Computed properties of Y2NiRh (Pmmn)

This crystal was derived from YRu (P63/mmc) by replacing Ru by Ni, then making a 2 + 2 superlattice of Ni and Rh (10-10) planes.

How was it computed?
Structure relaxed by r2SCAN in our DFT code. Relaxed separately: the hybrid HSE06 (our DFT code), PBEsol (our DFT code) and the machine-learned potential SevenNet-0.

Computing times, on virtual CPUs of a shared Intel Xeon server
Method | k-points | One run
r2SCAN (our DFT code) | 7×6×2 | 2.4 min on 2 CPUs
r2SCAN (VASP) | 7×6×2 | not given
PBEsol (our DFT code) | 7×6×2 | 2.9 min on 1 CPU
r2SCAN+rVV10 (our DFT code) | 7×6×2 | 1.7 min on 2 CPUs
HSE06 (our DFT code) | 7×6×2 | 4.3 min on 8 CPUs
SevenNet-0 | n/a | under 1 s on 1 CPU
One run is the wall time to compute the 16-atom cell from scratch, at fixed geometry with those k-points, plus any analysis of its bands, orbitals and charges, which differs between methods.

The properties listed below are for a state with no moment on Ni. HSE06 tends to make a metal's bands too wide and its moments too large, so a GGA is often nearer to measurement. The density of states is a broadened average over interpolated bands, and can be 20% or more from the value at the Fermi level itself.

Where are the atoms?
The crystal is orthorhombic (Pmmn). Its primitive cell in fractional coordinates:
a, b, c = 4.245, 5.522, 14.78 Å; α, β, γ = 90°, 90°, 90°
Y 0.5 0.75 0.0827
Y 0.5 0.75 0.577
Y 0 0.75 0.3371
Y 0 0.75 0.8365
Y 0 0.25 0.1673
Y 0 0.25 0.673
Y 0.5 0.25 0.4135
Y 0.5 0.25 0.9129
Rh 0 0.0022 0.9975
Rh 0.5 0.9978 0.2525
Rh 0 0.4978 0.9975
Rh 0.5 0.5022 0.2525
Ni 0 0.022 0.5033
Ni 0.5 0.978 0.7467
Ni 0 0.478 0.5033
Ni 0.5 0.522 0.7467

What does the calculation predict?
Formation energy (eV/atom): r2SCAN gives −0.547, HSE06 gives −0.652, PBEsol gives −0.501, SevenNet-0 gives −0.560
Volume per atom (Å³): r2SCAN gives 21.65, HSE06 gives 21.59, PBEsol gives 20.99, SevenNet-0 gives 22.21
Bulk modulus (GPa): PBEsol gives 90, SevenNet-0 gives 89
Density of states within 0.4 eV of E_F (states/eV per atom): r2SCAN gives 0.46, HSE06 gives 0.39, PBEsol gives 0.51
Shear modulus (GPa): PBEsol gives 31, SevenNet-0 gives 22
Debye temperature from elasticity (K): PBEsol gives 261, SevenNet-0 gives 221

It has no band gap in r2SCAN. It has none in HSE06 either.

What is known of its stability?
At 0 K, PBEsol finds no imaginary vibration at the zone centre.